Relaxed structures from a DFT study of Ag on Hf's site in HfO2 (Pca21)

They can include metastable forms and reference structures, such as a clean host or a free molecule. Learned potentials proposed many of the starting structures, and made any amorphous part.

A periodic cell (AgHf31O64, net moment 1 μB), relaxed in HSE06:
96
Lattice="10.4923 0 0 5.2462 -10.0601 0 5.2462 0 -10.1175" pbc="T T T"
Hf 13.279 -6.174 -10.1
Hf 18.502 -6.223 -10.082
Ag 10.749 -8.75 -9.912
O 14.523 -9.875 -8.869
O 19.772 -9.793 -8.922
O 11.903 -0.173 -8.875
O 6.623 -0.088 -8.902
O 11.853 -5.241 -8.829
O 17.116 -5.218 -8.835
O 9.232 -4.779 -8.84
O 14.486 -4.825 -8.845
O 16.433 -7.873 -8.314
O 8.574 -7.152 -8.263
O 13.801 -7.193 -8.303
O 11.185 -2.863 -8.329
O 5.934 -2.833 -8.315
O 8.527 -2.115 -8.283
O 13.804 -2.113 -8.292
O 11.185 -7.907 -7.879
Hf 13.02 -8.906 -7.561
Hf 18.178 -8.862 -7.605
Hf 15.554 -6.191 -7.572
Hf 7.666 -3.825 -7.583
Hf 12.929 -3.83 -7.577
Hf 10.328 -1.176 -7.604
Hf 5.066 -1.136 -7.617
Hf 10.253 -6.088 -7.518
O 9.095 -9.847 -6.364
O 6.495 -0.213 -6.352
O 11.717 -0.181 -6.36
O 14.36 -9.874 -6.332
O 6.434 -5.207 -6.312
O 11.693 -5.181 -6.294
O 9.053 -4.82 -6.303
O 14.309 -4.828 -6.314
O 7.159 -7.886 -5.788
O 12.434 -7.9 -5.75
O 15.022 -7.195 -5.78
O 7.153 -2.871 -5.764
O 12.4 -2.844 -5.782
O 9.793 -2.17 -5.801
O 4.544 -2.15 -5.799
O 9.778 -7.151 -5.7
Hf 10.664 -8.879 -5.087
Hf 15.911 -8.895 -5.072
Hf 8.047 -1.187 -5.059
Hf 13.29 -1.161 -5.084
Hf 8.013 -6.213 -5.02
Hf 13.287 -6.186 -5.029
Hf 5.399 -3.842 -5.046
Hf 10.654 -3.827 -5.005
O 11.887 -0.18 -3.856
O 9.261 -9.869 -3.823
O 14.518 -9.871 -3.834
O 6.637 -5.221 -3.776
O 11.903 -5.216 -3.776
O 9.272 -4.861 -3.782
O 14.528 -4.854 -3.778
O 6.64 -0.2 -3.818
O 11.173 -7.904 -3.259
O 3.323 -2.182 -3.276
O 8.587 -2.21 -3.297
O 5.946 -7.912 -3.25
O 8.529 -7.203 -3.196
O 13.823 -7.205 -3.231
O 5.947 -2.863 -3.244
O 11.201 -2.871 -3.216
Hf 5.067 -1.166 -2.555
Hf 7.661 -8.951 -2.526
Hf 12.941 -8.911 -2.542
Hf 5.088 -6.238 -2.517
Hf 10.303 -6.227 -2.525
Hf 7.699 -3.856 -2.529
Hf 12.945 -3.863 -2.506
Hf 10.316 -1.143 -2.497
O 14.21 -10.011 -1.383
O 1.362 -0.366 -1.374
O 9.11 -9.855 -1.276
O 6.465 -5.235 -1.252
O 11.689 -5.249 -1.257
O 9.077 -4.839 -1.257
O 6.415 -0.195 -1.278
O 3.838 -4.919 -1.25
O 4.512 -2.194 -0.752
O 12.4 -7.9 -0.72
O 9.738 -7.204 -0.708
O 1.947 -2.936 -0.67
O 7.147 -2.87 -0.727
O 9.786 -2.191 -0.712
O 7.116 -7.925 -0.647
O 4.556 -7.215 -0.642
Hf 10.654 -8.893 -0.016
Hf 5.402 -3.868 -0.012
Hf 10.656 -3.865 -0.006
Hf 2.785 -1.174 -0.049
Hf 8.027 -1.165 -0.038

A periodic cell (AgHf31O64, charge -1), relaxed in HSE06:
96
Lattice="10.4923 0 0 5.2462 -10.0601 0 5.2462 0 -10.1175" pbc="T T T"
Hf 13.283 -6.183 -10.107
Hf 18.523 -6.224 -10.09
Ag 10.748 -8.752 -9.958
O 14.511 -9.872 -8.883
O 19.753 -9.803 -8.941
O 11.89 -0.184 -8.887
O 6.616 -0.088 -8.916
O 11.874 -5.241 -8.833
O 17.128 -5.224 -8.836
O 9.246 -4.802 -8.847
O 14.501 -4.826 -8.849
O 16.435 -7.884 -8.31
O 8.575 -7.165 -8.267
O 13.806 -7.187 -8.301
O 11.192 -2.863 -8.327
O 5.944 -2.837 -8.313
O 8.539 -2.13 -8.294
O 13.811 -2.128 -8.301
O 11.209 -7.888 -7.748
Hf 18.187 -8.876 -7.625
Hf 15.564 -6.192 -7.58
Hf 7.691 -3.839 -7.587
Hf 12.939 -3.84 -7.579
Hf 10.316 -1.167 -7.617
Hf 5.073 -1.123 -7.647
Hf 12.959 -8.861 -7.534
Hf 10.297 -6.17 -7.503
O 9.108 -9.844 -6.376
O 6.502 -0.236 -6.351
O 11.728 -0.188 -6.376
O 14.369 -9.872 -6.347
O 6.448 -5.208 -6.315
O 11.717 -5.203 -6.285
O 9.063 -4.828 -6.298
O 14.325 -4.828 -6.319
O 7.182 -7.891 -5.795
O 15.054 -7.181 -5.78
O 7.17 -2.875 -5.765
O 12.409 -2.851 -5.783
O 4.554 -2.15 -5.812
O 9.803 -2.173 -5.806
O 12.538 -7.98 -5.57
O 9.794 -7.128 -5.632
Hf 10.694 -8.865 -5.105
Hf 15.919 -8.899 -5.093
Hf 5.411 -3.835 -5.057
Hf 8.056 -1.179 -5.073
Hf 13.306 -1.159 -5.096
Hf 8.022 -6.211 -5.017
Hf 13.305 -6.199 -5.013
Hf 10.661 -3.839 -5.017
O 11.894 -0.175 -3.879
O 9.272 -9.863 -3.838
O 14.531 -9.867 -3.844
O 6.648 -5.214 -3.776
O 11.913 -5.22 -3.77
O 9.28 -4.851 -3.775
O 14.544 -4.854 -3.782
O 6.643 -0.213 -3.816
O 5.948 -7.907 -3.268
O 3.328 -2.181 -3.285
O 8.591 -2.21 -3.303
O 11.159 -7.919 -3.221
O 8.524 -7.192 -3.18
O 13.831 -7.188 -3.195
O 5.948 -2.86 -3.249
O 11.204 -2.872 -3.224
Hf 12.94 -8.907 -2.557
Hf 5.07 -1.158 -2.563
Hf 7.666 -8.948 -2.538
Hf 5.095 -6.237 -2.51
Hf 10.306 -6.228 -2.524
Hf 12.95 -3.856 -2.506
Hf 7.702 -3.849 -2.53
Hf 10.321 -1.146 -2.506
O 14.203 -10.023 -1.405
O 1.392 -0.396 -1.405
O 9.12 -9.842 -1.287
O 11.697 -5.25 -1.255
O 3.844 -4.899 -1.257
O 9.077 -4.837 -1.256
O 6.416 -0.196 -1.281
O 6.467 -5.23 -1.248
O 4.519 -2.188 -0.753
O 7.129 -7.92 -0.689
O 12.417 -7.91 -0.711
O 4.559 -7.204 -0.662
O 9.756 -7.191 -0.697
O 1.955 -2.94 -0.667
O 7.153 -2.867 -0.728
O 9.796 -2.192 -0.716
Hf 2.79 -1.161 -0.051
Hf 10.654 -8.891 -0.022
Hf 5.397 -3.87 -0.003
Hf 10.668 -3.864 0
Hf 8.032 -1.161 -0.043

A periodic cell (AgHf31O64, charge -2, net moment 1 μB), relaxed in HSE06:
96
Lattice="10.4923 0 0 5.2462 -10.0601 0 5.2462 0 -10.1175" pbc="T T T"
Hf 15.914 -3.864 -10.111
Ag 10.711 -8.749 -10.012
O 14.509 -9.873 -8.878
O 19.686 -9.875 -8.872
O 9.25 -4.811 -8.858
O 14.507 -4.836 -8.851
O 11.86 -0.204 -8.883
O 11.875 -5.245 -8.847
O 17.125 -5.229 -8.842
O 6.658 -0.199 -8.834
O 16.436 -7.899 -8.302
O 8.568 -7.17 -8.28
O 13.81 -7.206 -8.318
O 5.937 -2.861 -8.297
O 11.193 -2.874 -8.311
O 8.566 -2.164 -8.292
O 13.817 -2.178 -8.3
O 11.211 -7.889 -7.816
Hf 12.934 -8.891 -7.561
Hf 18.2 -8.898 -7.635
Hf 15.562 -6.202 -7.594
Hf 7.685 -3.851 -7.593
Hf 12.94 -3.86 -7.587
Hf 10.311 -1.173 -7.618
Hf 5.074 -1.121 -7.641
Hf 10.297 -6.186 -7.53
O 11.733 -0.197 -6.374
O 14.36 -9.879 -6.347
O 9.108 -9.844 -6.343
O 6.447 -5.217 -6.321
O 11.714 -5.215 -6.296
O 9.068 -4.827 -6.309
O 14.33 -4.834 -6.326
O 6.483 -0.228 -6.312
O 7.187 -7.892 -5.796
O 15.05 -7.186 -5.789
O 7.174 -2.871 -5.768
O 12.417 -2.861 -5.772
O 4.551 -2.155 -5.793
O 9.805 -2.168 -5.793
O 9.801 -7.136 -5.661
O 12.518 -7.969 -5.596
Hf 10.689 -8.868 -5.084
Hf 15.926 -8.897 -5.097
Hf 5.416 -3.841 -5.061
Hf 8.054 -1.173 -5.063
Hf 13.304 -1.16 -5.083
Hf 8.028 -6.21 -5.031
Hf 13.303 -6.201 -5.03
Hf 10.663 -3.843 -5.032
O 11.891 -0.171 -3.871
O 9.281 -9.867 -3.821
O 14.535 -9.857 -3.838
O 6.664 -5.196 -3.79
O 11.909 -5.216 -3.781
O 9.284 -4.839 -3.785
O 14.536 -4.843 -3.795
O 6.654 -0.204 -3.795
O 5.949 -7.881 -3.298
O 5.943 -2.85 -3.251
O 3.323 -2.166 -3.267
O 8.586 -2.195 -3.295
O 11.166 -7.91 -3.216
O 8.555 -7.191 -3.22
O 13.816 -7.18 -3.221
O 11.192 -2.861 -3.232
Hf 7.662 -8.915 -2.527
Hf 12.946 -8.897 -2.54
Hf 5.08 -6.225 -2.507
Hf 10.312 -6.213 -2.528
Hf 7.701 -3.843 -2.53
Hf 12.941 -3.843 -2.514
Hf 5.073 -1.152 -2.541
Hf 10.324 -1.135 -2.498
O 14.201 -10.022 -1.391
O 1.383 -0.375 -1.394
O 9.118 -9.828 -1.28
O 6.459 -5.197 -1.266
O 11.709 -5.236 -1.266
O 3.842 -4.803 -1.273
O 9.077 -4.835 -1.266
O 6.419 -0.182 -1.273
O 7.203 -7.852 -0.786
O 12.42 -7.911 -0.702
O 9.806 -7.165 -0.696
O 4.507 -7.109 -0.738
O 1.944 -2.92 -0.666
O 7.152 -2.857 -0.728
O 4.532 -2.156 -0.728
O 9.797 -2.192 -0.711
Hf 10.649 -8.885 -0.017
Hf 8.029 -6.2 -0.009
Hf 13.299 -6.208 -0.001
Hf 5.397 -3.856 -0.008
Hf 8.036 -1.159 -0.017
Hf 2.772 -1.143 -0.031

A periodic cell (AgHf31O64, charge -3), relaxed in HSE06:
96
Lattice="10.4923 0 0 5.2462 -10.0601 0 5.2462 0 -10.1175" pbc="T T T"
Ag 10.648 -8.793 -10.085
Hf 15.915 -3.866 -10.098
Hf 13.282 -1.166 -10.103
O 14.505 -9.874 -8.871
O 11.871 -5.256 -8.854
O 9.25 -4.827 -8.864
O 11.832 -0.221 -8.878
O 19.621 -9.96 -8.783
O 17.121 -5.237 -8.841
O 14.513 -4.852 -8.848
O 6.715 -0.324 -8.733
O 16.434 -7.914 -8.29
O 8.558 -7.179 -8.283
O 13.808 -7.225 -8.328
O 5.929 -2.893 -8.274
O 11.199 -2.885 -8.296
O 8.599 -2.208 -8.293
O 13.829 -2.243 -8.302
O 11.2 -7.919 -7.852
Hf 12.909 -8.918 -7.573
Hf 18.205 -8.919 -7.631
Hf 10.298 -6.216 -7.555
Hf 15.559 -6.216 -7.601
Hf 7.685 -3.864 -7.596
Hf 12.937 -3.885 -7.587
Hf 10.304 -1.183 -7.617
Hf 5.075 -1.136 -7.618
O 11.733 -0.209 -6.367
O 14.35 -9.89 -6.342
O 9.104 -9.844 -6.3
O 6.447 -5.229 -6.321
O 11.709 -5.232 -6.301
O 9.073 -4.833 -6.314
O 14.332 -4.846 -6.328
O 6.465 -0.225 -6.265
O 7.188 -7.898 -5.794
O 15.045 -7.195 -5.796
O 7.178 -2.87 -5.77
O 12.423 -2.873 -5.76
O 4.546 -2.166 -5.775
O 9.806 -2.17 -5.781
O 9.806 -7.143 -5.685
O 12.504 -7.965 -5.608
Hf 10.683 -8.868 -5.065
Hf 15.929 -8.897 -5.096
Hf 5.422 -3.848 -5.062
Hf 13.301 -1.164 -5.064
Hf 8.036 -6.215 -5.04
Hf 13.3 -6.21 -5.037
Hf 10.664 -3.849 -5.04
Hf 8.052 -1.172 -5.05
O 11.886 -0.17 -3.864
O 9.291 -9.876 -3.801
O 14.54 -9.852 -3.826
O 6.684 -5.179 -3.802
O 11.907 -5.215 -3.785
O 9.289 -4.832 -3.788
O 14.532 -4.837 -3.805
O 6.666 -0.197 -3.77
O 5.958 -7.857 -3.326
O 8.595 -7.2 -3.267
O 5.942 -2.841 -3.253
O 8.585 -2.189 -3.286
O 11.177 -7.903 -3.208
O 13.814 -7.183 -3.243
O 11.183 -2.852 -3.233
O 3.32 -2.156 -3.248
Hf 7.667 -8.889 -2.521
Hf 12.952 -8.889 -2.522
Hf 5.074 -6.211 -2.508
Hf 10.319 -6.206 -2.527
Hf 7.7 -3.837 -2.526
Hf 12.933 -3.832 -2.517
Hf 5.077 -1.147 -2.52
Hf 10.328 -1.129 -2.483
O 14.183 -10.042 -1.382
O 1.396 -0.373 -1.388
O 9.121 -9.81 -1.27
O 6.454 -5.163 -1.278
O 11.721 -5.225 -1.272
O 9.082 -4.829 -1.272
O 3.842 -4.706 -1.282
O 6.417 -0.171 -1.262
O 7.293 -7.77 -0.89
O 4.468 -7.003 -0.799
O 12.43 -7.916 -0.692
O 9.857 -7.136 -0.684
O 1.932 -2.908 -0.657
O 7.149 -2.849 -0.725
O 9.8 -2.195 -0.702
O 4.544 -2.126 -0.704
Hf 10.646 -8.88 -0.01
Hf 8.03 -6.204 -0.015
Hf 13.314 -6.197 -0.018
Hf 5.39 -3.847 -0.009
Hf 2.764 -1.135 -0.013

A periodic cell (AgHf31O64, charge -1), relaxed in DD-RSH-CAM:
96
Lattice="10.4923 0 0 5.2462 -10.0601 0 5.2462 0 -10.1175" pbc="T T T"
Hf 13.274 -6.187 -10.097
Hf 18.525 -6.232 -10.076
Hf 10.646 -3.865 -10.109
Hf 15.914 -3.86 -10.113
Ag 10.744 -8.743 -9.949
O 14.518 -9.883 -8.88
O 19.762 -9.806 -8.945
O 11.899 -0.172 -8.885
O 6.619 -0.069 -8.922
O 11.885 -5.224 -8.829
O 17.135 -5.212 -8.835
O 9.255 -4.809 -8.846
O 14.51 -4.837 -8.847
O 16.443 -7.873 -8.32
O 8.577 -7.165 -8.265
O 13.819 -7.191 -8.309
O 11.201 -2.852 -8.334
O 5.956 -2.823 -8.325
O 8.549 -2.14 -8.303
O 13.824 -2.133 -8.311
O 11.223 -7.868 -7.76
Hf 18.191 -8.869 -7.622
Hf 15.568 -6.194 -7.569
Hf 7.694 -3.837 -7.578
Hf 12.941 -3.833 -7.573
Hf 10.318 -1.169 -7.612
Hf 5.076 -1.119 -7.644
Hf 12.957 -8.851 -7.533
Hf 10.297 -6.169 -7.499
O 9.103 -9.853 -6.375
O 6.497 -0.222 -6.351
O 11.722 -0.176 -6.377
O 14.362 -9.882 -6.345
O 6.438 -5.196 -6.313
O 11.71 -5.192 -6.282
O 9.056 -4.836 -6.294
O 14.317 -4.835 -6.317
O 7.173 -7.883 -5.803
O 15.046 -7.191 -5.787
O 7.16 -2.865 -5.774
O 12.401 -2.841 -5.792
O 4.546 -2.157 -5.822
O 9.793 -2.18 -5.815
O 12.529 -7.972 -5.575
O 9.788 -7.137 -5.639
Hf 10.694 -8.863 -5.096
Hf 15.918 -8.897 -5.085
Hf 5.409 -3.834 -5.052
Hf 8.055 -1.181 -5.067
Hf 13.304 -1.163 -5.094
Hf 8.019 -6.215 -5.013
Hf 13.309 -6.2 -5.007
Hf 10.659 -3.836 -5.013
O 11.905 -0.166 -3.88
O 9.28 -9.879 -3.834
O 14.538 -9.881 -3.845
O 6.657 -5.204 -3.773
O 11.92 -5.212 -3.769
O 9.289 -4.863 -3.773
O 14.551 -4.865 -3.778
O 6.65 -0.204 -3.812
O 5.958 -7.902 -3.275
O 5.957 -2.853 -3.259
O 3.338 -2.191 -3.296
O 8.6 -2.222 -3.315
O 11.165 -7.912 -3.227
O 8.533 -7.199 -3.187
O 13.839 -7.195 -3.201
O 11.214 -2.866 -3.234
Hf 5.076 -1.165 -2.554
Hf 7.663 -8.947 -2.533
Hf 12.943 -8.904 -2.548
Hf 5.099 -6.245 -2.504
Hf 10.307 -6.23 -2.514
Hf 12.952 -3.856 -2.5
Hf 7.705 -3.848 -2.523
Hf 10.322 -1.153 -2.502
O 14.189 -10.044 -1.412
O 1.388 -0.391 -1.407
O 9.112 -9.853 -1.287
O 11.691 -5.241 -1.251
O 3.838 -4.913 -1.254
O 9.068 -4.851 -1.251
O 6.408 -0.183 -1.28
O 6.457 -5.223 -1.245
O 4.508 -2.197 -0.762
O 7.106 -7.921 -0.683
O 12.404 -7.902 -0.719
O 4.55 -7.231 -0.667
O 9.745 -7.201 -0.703
O 1.949 -2.932 -0.678
O 7.143 -2.859 -0.741
O 9.788 -2.203 -0.727
Hf 10.65 -8.891 -0.011
Hf 2.786 -1.161 -0.044
Hf 8.027 -1.166 -0.037

A periodic cell (AgHf31O64, charge -2, net moment 1 μB), relaxed in DD-RSH-CAM:
96
Lattice="10.4923 0 0 5.2462 -10.0601 0 5.2462 0 -10.1175" pbc="T T T"
Hf 18.544 -6.212 -10.111
Hf 15.912 -3.861 -10.103
Ag 10.705 -8.751 -10.01
O 14.516 -9.884 -8.875
O 19.688 -9.886 -8.866
O 9.258 -4.822 -8.856
O 11.867 -0.193 -8.88
O 11.886 -5.23 -8.846
O 17.134 -5.217 -8.839
O 14.517 -4.848 -8.848
O 6.664 -0.186 -8.83
O 16.446 -7.89 -8.313
O 8.577 -7.178 -8.287
O 13.822 -7.214 -8.328
O 5.947 -2.85 -8.307
O 11.203 -2.864 -8.32
O 8.575 -2.173 -8.303
O 13.828 -2.188 -8.311
O 11.226 -7.874 -7.837
Hf 12.936 -8.885 -7.554
Hf 18.202 -8.896 -7.629
Hf 15.566 -6.205 -7.587
Hf 12.943 -3.857 -7.58
Hf 7.688 -3.847 -7.586
Hf 10.313 -1.176 -7.611
Hf 5.076 -1.123 -7.635
Hf 10.299 -6.186 -7.524
O 11.725 -0.186 -6.372
O 9.101 -9.854 -6.339
O 14.353 -9.89 -6.343
O 6.439 -5.205 -6.319
O 11.706 -5.203 -6.294
O 9.059 -4.838 -6.306
O 14.321 -4.845 -6.324
O 6.475 -0.214 -6.308
O 7.178 -7.883 -5.805
O 15.042 -7.196 -5.798
O 7.165 -2.861 -5.779
O 12.409 -2.851 -5.782
O 4.542 -2.164 -5.803
O 9.795 -2.178 -5.802
O 9.793 -7.147 -5.674
O 12.507 -7.96 -5.604
Hf 10.687 -8.866 -5.074
Hf 15.926 -8.895 -5.089
Hf 5.415 -3.838 -5.054
Hf 8.051 -1.175 -5.056
Hf 13.303 -1.162 -5.076
Hf 8.028 -6.213 -5.025
Hf 13.302 -6.204 -5.023
Hf 10.661 -3.84 -5.026
O 11.903 -0.158 -3.869
O 9.291 -9.88 -3.816
O 14.544 -9.871 -3.836
O 6.674 -5.186 -3.788
O 11.919 -5.205 -3.779
O 9.294 -4.85 -3.783
O 14.545 -4.856 -3.793
O 6.662 -0.194 -3.791
O 5.959 -7.872 -3.304
O 5.952 -2.842 -3.26
O 3.332 -2.176 -3.276
O 8.595 -2.206 -3.305
O 11.175 -7.9 -3.224
O 8.565 -7.2 -3.229
O 13.826 -7.191 -3.23
O 11.202 -2.853 -3.242
Hf 7.665 -8.911 -2.518
Hf 12.946 -8.895 -2.532
Hf 5.08 -6.23 -2.498
Hf 10.314 -6.215 -2.521
Hf 7.702 -3.84 -2.524
Hf 12.944 -3.84 -2.506
Hf 5.075 -1.156 -2.533
Hf 10.326 -1.143 -2.492
O 14.191 -10.037 -1.393
O 1.376 -0.365 -1.392
O 9.109 -9.838 -1.275
O 6.449 -5.187 -1.263
O 11.701 -5.225 -1.264
O 3.833 -4.813 -1.269
O 9.068 -4.846 -1.264
O 6.41 -0.17 -1.27
O 7.189 -7.842 -0.79
O 12.409 -7.902 -0.712
O 9.797 -7.174 -0.706
O 4.493 -7.124 -0.746
O 1.934 -2.911 -0.676
O 7.141 -2.848 -0.739
O 4.521 -2.164 -0.738
O 9.788 -2.203 -0.722
Hf 10.646 -8.884 -0.009
Hf 8.029 -6.202 -0.001
Hf 5.395 -3.851 -0.001
Hf 8.033 -1.163 -0.01
Hf 2.765 -1.145 -0.024

A periodic cell (AgHf31O64, charge -3), relaxed in DD-RSH-CAM:
96
Lattice="10.4923 0 0 5.2462 -10.0601 0 5.2462 0 -10.1175" pbc="T T T"
Ag 10.637 -8.798 -10.077
Hf 15.913 -3.864 -10.09
Hf 13.279 -1.17 -10.095
O 14.511 -9.885 -8.868
O 11.881 -5.242 -8.854
O 9.259 -4.838 -8.862
O 11.837 -0.211 -8.875
O 19.616 -9.977 -8.77
O 17.129 -5.225 -8.838
O 14.523 -4.864 -8.846
O 6.723 -0.317 -8.723
O 16.444 -7.905 -8.3
O 8.567 -7.188 -8.291
O 13.82 -7.234 -8.339
O 5.939 -2.885 -8.283
O 11.207 -2.875 -8.307
O 13.839 -2.256 -8.313
O 8.608 -2.216 -8.305
O 11.217 -7.903 -7.865
Hf 12.913 -8.914 -7.564
Hf 18.206 -8.918 -7.624
Hf 15.564 -6.218 -7.594
Hf 7.688 -3.861 -7.589
Hf 12.939 -3.883 -7.58
Hf 10.306 -1.184 -7.611
Hf 5.078 -1.139 -7.61
Hf 10.301 -6.217 -7.549
O 11.724 -0.198 -6.364
O 9.097 -9.853 -6.294
O 14.344 -9.901 -6.337
O 6.439 -5.217 -6.319
O 11.7 -5.22 -6.299
O 14.323 -4.857 -6.327
O 9.064 -4.843 -6.312
O 6.457 -0.212 -6.26
O 7.179 -7.889 -5.803
O 15.037 -7.204 -5.805
O 7.169 -2.86 -5.78
O 12.415 -2.863 -5.77
O 4.537 -2.174 -5.784
O 9.796 -2.18 -5.79
O 9.798 -7.154 -5.697
O 12.494 -7.957 -5.614
Hf 10.681 -8.866 -5.055
Hf 15.928 -8.895 -5.087
Hf 5.421 -3.846 -5.055
Hf 13.3 -1.165 -5.057
Hf 8.036 -6.219 -5.034
Hf 13.3 -6.213 -5.03
Hf 10.662 -3.846 -5.033
Hf 8.05 -1.173 -5.043
O 11.897 -0.156 -3.863
O 9.301 -9.888 -3.796
O 14.55 -9.865 -3.823
O 6.695 -5.167 -3.802
O 11.917 -5.203 -3.783
O 9.299 -4.844 -3.786
O 14.542 -4.848 -3.804
O 6.674 -0.187 -3.766
O 5.967 -7.849 -3.332
O 8.606 -7.208 -3.277
O 13.823 -7.194 -3.254
O 5.95 -2.832 -3.263
O 3.328 -2.165 -3.257
O 8.593 -2.2 -3.296
O 11.186 -7.894 -3.216
O 11.193 -2.844 -3.243
Hf 7.672 -8.885 -2.513
Hf 12.952 -8.888 -2.515
Hf 5.075 -6.213 -2.502
Hf 10.322 -6.208 -2.52
Hf 7.7 -3.835 -2.52
Hf 12.936 -3.828 -2.508
Hf 5.079 -1.149 -2.512
Hf 10.33 -1.135 -2.477
O 14.171 -10.058 -1.385
O 1.392 -0.364 -1.388
O 9.113 -9.819 -1.265
O 6.444 -5.152 -1.276
O 11.712 -5.214 -1.269
O 9.073 -4.839 -1.271
O 3.833 -4.714 -1.278
O 6.407 -0.159 -1.26
O 7.285 -7.755 -0.9
O 4.449 -7.007 -0.812
O 12.42 -7.908 -0.701
O 9.849 -7.145 -0.695
O 1.921 -2.899 -0.667
O 7.138 -2.84 -0.736
O 9.791 -2.205 -0.712
O 4.534 -2.133 -0.714
Hf 10.643 -8.879 -0.003
Hf 8.032 -6.204 -0.009
Hf 13.311 -6.199 -0.012
Hf 5.386 -3.843 -0.004
Hf 2.759 -1.136 -0.007

A periodic cell (AgHf31O64, charge -1, net moment 2 μB), relaxed in DD-RSH-CAM:
96
Lattice="10.4923 0 0 5.2462 -10.0601 0 5.2462 0 -10.1175" pbc="T T T"
Hf 13.278 -6.196 -10.108
Hf 18.533 -6.22 -10.101
Hf 15.91 -3.865 -10.107
Ag 10.738 -8.756 -9.93
O 14.531 -9.886 -8.859
O 19.73 -9.877 -8.857
O 11.889 -0.184 -8.866
O 11.877 -5.231 -8.84
O 17.137 -5.215 -8.838
O 14.514 -4.851 -8.845
O 9.255 -4.809 -8.845
O 6.676 -0.182 -8.819
O 16.45 -7.884 -8.311
O 8.582 -7.173 -8.284
O 13.819 -7.22 -8.32
O 11.204 -2.864 -8.322
O 5.944 -2.848 -8.308
O 8.571 -2.165 -8.302
O 13.826 -2.176 -8.298
O 11.203 -7.896 -8.041
Hf 12.994 -8.916 -7.559
Hf 18.202 -8.886 -7.607
Hf 15.566 -6.208 -7.577
Hf 12.941 -3.852 -7.574
Hf 7.675 -3.836 -7.58
Hf 10.327 -1.187 -7.6
Hf 5.073 -1.142 -7.602
Hf 10.27 -6.126 -7.543
O 11.716 -0.183 -6.353
O 9.089 -9.864 -6.326
O 14.348 -9.895 -6.329
O 6.437 -5.208 -6.314
O 11.686 -5.192 -6.303
O 14.313 -4.852 -6.317
O 9.056 -4.84 -6.31
O 6.473 -0.193 -6.309
O 7.167 -7.885 -5.797
O 12.431 -7.901 -5.753
O 15.024 -7.214 -5.797
O 7.155 -2.859 -5.777
O 12.405 -2.849 -5.781
O 4.54 -2.17 -5.791
O 9.789 -2.182 -5.8
O 9.786 -7.174 -5.743
Hf 10.668 -8.877 -5.06
Hf 15.923 -8.893 -5.067
Hf 13.297 -1.17 -5.061
Hf 8.028 -6.22 -5.026
Hf 13.292 -6.206 -5.033
Hf 5.41 -3.85 -5.041
Hf 10.663 -3.833 -5.014
Hf 8.048 -1.188 -5.043
O 9.287 -9.885 -3.801
O 14.54 -9.878 -3.825
O 6.671 -5.198 -3.786
O 11.918 -5.207 -3.783
O 9.293 -4.862 -3.786
O 14.542 -4.865 -3.784
O 6.665 -0.185 -3.791
O 11.905 -0.166 -3.841
O 5.964 -7.88 -3.285
O 11.196 -7.891 -3.255
O 13.831 -7.211 -3.251
O 5.957 -2.848 -3.255
O 3.334 -2.18 -3.264
O 8.596 -2.208 -3.292
O 8.575 -7.212 -3.237
O 11.207 -2.854 -3.235
Hf 7.669 -8.914 -2.505
Hf 12.956 -8.901 -2.518
Hf 5.085 -6.237 -2.494
Hf 10.321 -6.22 -2.519
Hf 12.947 -3.851 -2.507
Hf 7.703 -3.847 -2.52
Hf 5.078 -1.166 -2.526
Hf 10.328 -1.144 -2.484
O 14.215 -10.016 -1.366
O 9.105 -9.855 -1.266
O 6.457 -5.195 -1.261
O 11.701 -5.225 -1.262
O 9.074 -4.851 -1.26
O 3.831 -4.842 -1.258
O 1.337 -0.315 -1.345
O 6.416 -0.173 -1.265
O 7.178 -7.857 -0.749
O 12.404 -7.896 -0.72
O 9.785 -7.187 -0.712
O 4.516 -7.144 -0.712
O 1.929 -2.902 -0.687
O 7.146 -2.85 -0.733
O 4.52 -2.175 -0.737
O 9.784 -2.205 -0.717
Hf 10.653 -8.883 0
Hf 5.406 -3.851 -0.005
Hf 2.773 -1.158 -0.023
Hf 8.042 -1.163 -0.004
